Computed properties of Rh3Pb2Te2 (R-3m)

This crystal was derived from Rh3Pb2Se2 (R-3m) by replacing Se by Te.

How was it computed?
The geometry is from r2SCAN (VASP, 450 eV cutoff) under symmetry constraints. Values from the machine-learned potential MACE-MPA-0 follow a separate relaxation.

Computing times, on virtual CPUs of a shared server
Method | k-points | One run
r2SCAN (VASP) | 7×7×7 | not given
r2SCAN (GPAW) | 7×7×7 | 4.5 min on 8 CPUs
MACE-MPA-0 | n/a | under 1 s on 1 CPU
One run is the wall time to compute the 7-atom cell from scratch, at fixed geometry with those k-points, plus any analysis of its bands, orbitals and charges, which differs between methods.

The density of states is a broadened average over interpolated bands, and can be 20% or more from the value at the Fermi level itself.

What does the calculation predict?
Property | r2SCAN | MACE-MPA-0
Formation energy (eV/atom) | −0.242 | −0.226
Volume per atom (Å³) | 22.07 | 22.46
Bulk modulus (GPa) | 79 | 64
Density of states at E_F (states/eV per atom) | 0.41 | n/a
Shear modulus (GPa) | 40 | 31
Debye temperature from elasticity (K) | 231 | 204
Highest phonon at Γ (cm⁻¹) | 241 | 202

It has no band gap in r2SCAN, and the states at the Fermi level are mainly Rh d.

What is known of its stability?
At 0 K, r2SCAN finds a vibration that is very soft or unstable.

Where are the atoms?
The crystal is trigonal (R-3m). Its primitive cell in extended XYZ format, in Å:
7
Lattice="2.9197 1.6857 5.2314 -2.9197 1.6857 5.2314 0 -3.3714 5.2314" pbc="T T T"
Te 0 0 12.405
Te 0 0 3.29
Rh 1.46 -0.843 5.231
Rh 0 1.686 5.231
Rh -1.46 -0.843 5.231
Pb 0 0 0
Pb 0 0 7.847